Computed properties of Sn2NbSe2Te4 (P3m1)

Sn2NbSe2Te4 was derived from Hf2NbSe2Te4 (P3m1; itself made from HfTe2 by substitution) by replacing Hf by Sn.

How was it computed?
We optimised the atoms and lattice with plane-wave r2SCAN+D3(BJ) in VASP, keeping the symmetry. We then ran the hybrid HSE06+D3(BJ) (VASP) on the result. For comparison we relaxed it with rev-vdW-DF2 (VASP).

Computing times, on virtual CPUs of a shared Intel Xeon server
Method | k-points | One run
r2SCAN+D3(BJ) (VASP) | 9×9×2 | not given
r2SCAN+D3(BJ) (GPAW) | 9×9×2 | 2.7 min on 8 CPUs
rev-vdW-DF2 (VASP) | 9×9×2 | not given
r2SCAN+rVV10 (VASP) | 9×9×2 | not given
HSE06+D3(BJ) (VASP) | 8×8×2 | not given
PBEsol+DMFT (w2dynamics) | 10×10×2 | not given
One run is the wall time to compute the 9-atom cell from scratch, at fixed geometry with those k-points, plus any analysis of its bands, orbitals and charges, which differs between methods. HSE06+D3(BJ) (VASP) takes its exact exchange from every second k-point along each axis. DMFT's k-points and times are for primitive cells, which can have fewer atoms, and one run covers its bands and all the iterations of its loop.

HSE06+D3(BJ) tends to make a metal's bands too wide and its moments too large, so a GGA is often nearer to measurement. The density of states is a broadened average over interpolated bands, and can be 20% or more from the value at the Fermi level itself.

Where are the atoms?
The crystal is trigonal (P3m1). Its primitive cell in JSON:
{"lattice_angstrom": [[-1.9376, -3.3561, 0.0], [3.8753, 0.0, 0.0], [0.0, 0.0, 19.6978]], "species": ["Se", "Se", "Nb", "Te", "Te", "Te", "Te", "Sn", "Sn"], "fractional": [[0.6667, 0.3333, 0.2586], [0.3333, 0.6667, 0.4179], [0.0, 0.0, 0.6582], [0.3333, 0.6667, 0.0971], [0.6667, 0.3333, 0.5701], [0.3333, 0.6667, 0.7465], [0.6667, 0.3333, 0.9098], [0.0, 0.0, 0.0036], [0.0, 0.0, 0.3382]]}

What does the calculation predict?
Property | Method and value
Formation energy (eV/atom) | r2SCAN+D3(BJ) gives −0.324, rev-vdW-DF2 gives −0.252
Volume per atom (Å³) | r2SCAN+D3(BJ) gives 28.46, rev-vdW-DF2 gives 28.07
Density of states at E_F (states/eV per atom) | r2SCAN+D3(BJ) gives 0.44, HSE06+D3(BJ) gives 0.29, rev-vdW-DF2 gives 0.55

It has no band gap in r2SCAN+D3(BJ), and the states at the Fermi level are mainly Nb d and Te p. It has none in HSE06+D3(BJ) either. The hybrid sX-LDA in the program VASP has no result, as it failed a test of convergence. Dynamical mean-field theory (PBEsol+DMFT in w2dynamics; U = 3 eV and J = 0.48 eV on Nb d; a static U of 3 eV on Se p and 2 eV on Te p) describes the paramagnet at 600 K. Such results depend on U and J, and some true Mott insulators stay metals. The paramagnet is a Fermi liquid. It has a mass enhancement of 1.1 and no large unscreened d moment.